Relaxed structures: InSbGeTe4

In a sheet of InSbGeTe4, every Ge atom was replaced by Si or Sn. Each began in the structure of InSbGeTe4, and the atoms and the in-plane lattice relaxed within its symmetry.

A sheet of InSbGeTe4, unstable to distortion according to a learned potential, relaxed in PBEsol (VASP):
7
Lattice="-4.2186 0 0 2.1093 -3.6534 0 0 0 23.6172" pbc="T T F"
Te 0 0 6.562
In -2.109 -1.218 8.048
Te 0 -2.436 10.032
Ge 0 0 11.696
Te -2.109 -1.218 13.356
Sb 0 -2.436 15.349
Te 0 0 17.057

A sheet of InSbSiTe4, unstable to distortion according to a learned potential, relaxed in PBEsol (VASP):
7
Lattice="-4.1899 0 0 2.0949 -3.6285 0 0 0 23.361" pbc="T T F"
Te 0 0 6.497
In -2.095 -1.21 7.992
Te 0 -2.419 10.008
Si 0 0 11.561
Te -2.095 -1.21 13.125
Sb 0 -2.419 15.15
Te 0 0 16.875

A sheet of InSbSnTe4, relaxed in PBEsol (VASP):
7
Lattice="-4.2926 0 0 2.1463 -3.7175 0 0 0 23.6995" pbc="T T F"
Te 0 0 6.469
In -2.146 -1.239 7.919
Te 0 -2.478 9.867
Sn 0 0 11.735
Te -2.146 -1.239 13.605
Sb 0 -2.478 15.561
Te 0 0 17.219

A sheet of InSbSiTe4, held on the lattice of InSbGeTe4, relaxed in PBEsol (VASP):
7
Lattice="-4.2178 0 0 2.1089 -3.6527 0 0 0 23.6172" pbc="T T F"
Te 0 0 6.658
In -2.109 -1.218 8.138
Te 0 -2.435 10.149
Si 0 0 11.69
Te -2.109 -1.218 13.244
Sb 0 -2.435 15.254
Te 0 0 16.967
